Ta3Nb3C4P2 (R32)

This crystal was built from TaNbN2 (P3m1; itself made from TaN by substitution) by replacing N by C, then replacing 33.3% of the C by P in an ordered pattern.

We optimised the atoms and lattice with plane-wave PBE in VASP, keeping the symmetry. For comparison we relaxed it with the machine-learned potential PET-OMat-S.

Computing times, on virtual CPUs of a shared server
Method | k-points | One run
PBE (VASP) | 6×6×6 | 5.8 min on 1 CPU
PET-OMat-S | n/a | under 1 s on 1 CPU
One run is the wall time to compute the 12-atom cell from scratch, at fixed geometry with those k-points, plus any analysis of its bands, orbitals and charges, which differs between methods.

A machine-learned potential finds that this structure, once disturbed, distorts and gains at least 160 meV per atom. The density of states is a broadened average over interpolated bands, and can be 20% or more from the value at the Fermi level itself. The formation energy's elemental references include diamond-cubic C and orthorhombic P.

Method | Formation energy (eV/atom) | Volume per atom (Å³) | Density of states within 0.4 eV of E_F (states/eV per atom)
PBE | −0.255 | 15.32 | 0.50
PET-OMat-S | −0.223 | 15.45 | n/a

It has no band gap in PBE, and the states at the Fermi level are mainly Nb d and Ta d.

At 0 K, PET-OMat-S finds a vibration that is very soft or unstable.

The crystal is trigonal (R32). Its primitive cell in POSCAR format:
Ta3Nb3C4P2
1.0
3.9186 0 4.6086
-1.9593 3.3936 4.6086
-1.9593 -3.3936 4.6086
P C Nb Ta
2 4 3 3
Direct
0.1439 0.4772 0.8105
0.4845 0.8178 0.1511
0.8142 0.1475 0.4808
0.6507 0.3109 0.9808
0.9776 0.6475 0.3174
0.3142 0.9841 0.6443
0.3142 0.6475 0.9808
0.6571 0.9904 0.3238
0.9712 0.3046 0.6379
0.5053 0.1475 0.7897
0.8142 0.4564 0.1719
0.1231 0.8386 0.4808